Relaxed structures: WPt6Zn

In WPt6Zn, every W atom was replaced by Mn, Nb or Re. Each began in the structure of WPt6Zn, and the atoms and the lattice relaxed within its symmetry.

WPt6Zn (P4/mmm), relaxed in PBEsol (Quantum ESPRESSO):
{"group": "P4/mmm", "cell": {"a": 3.906, "c": 7.758}, "sites": [["Pt", "1c", 0.5, 0.5, 0], ["Pt", "1d", 0.5, 0.5, 0.5], ["Pt", "4i", 0, 0.5, 0.2451], ["W", "1a", 0, 0, 0], ["Zn", "1b", 0, 0, 0.5]]}

MnPt6Zn (P4/mmm), spin-polarized, relaxed in PBEsol (Quantum ESPRESSO):
{"group": "P4/mmm", "cell": {"a": 3.873, "c": 7.716}, "sites": [["Mn", "1a", 0, 0, 0], ["Pt", "1c", 0.5, 0.5, 0], ["Pt", "1d", 0.5, 0.5, 0.5], ["Pt", "4i", 0, 0.5, 0.2486], ["Zn", "1b", 0, 0, 0.5]]}

NbPt6Zn (P4/mmm), relaxed in PBEsol (Quantum ESPRESSO):
{"group": "P4/mmm", "cell": {"a": 3.923, "c": 7.754}, "sites": [["Nb", "1a", 0, 0, 0], ["Pt", "1c", 0.5, 0.5, 0], ["Pt", "1d", 0.5, 0.5, 0.5], ["Pt", "4i", 0, 0.5, 0.2483], ["Zn", "1b", 0, 0, 0.5]]}

RePt6Zn (P4/mmm), relaxed in PBEsol (Quantum ESPRESSO):
{"group": "P4/mmm", "cell": {"a": 3.888, "c": 7.771}, "sites": [["Pt", "1c", 0.5, 0.5, 0], ["Pt", "1d", 0.5, 0.5, 0.5], ["Pt", "4i", 0, 0.5, 0.2449], ["Re", "1a", 0, 0, 0], ["Zn", "1b", 0, 0, 0.5]]}
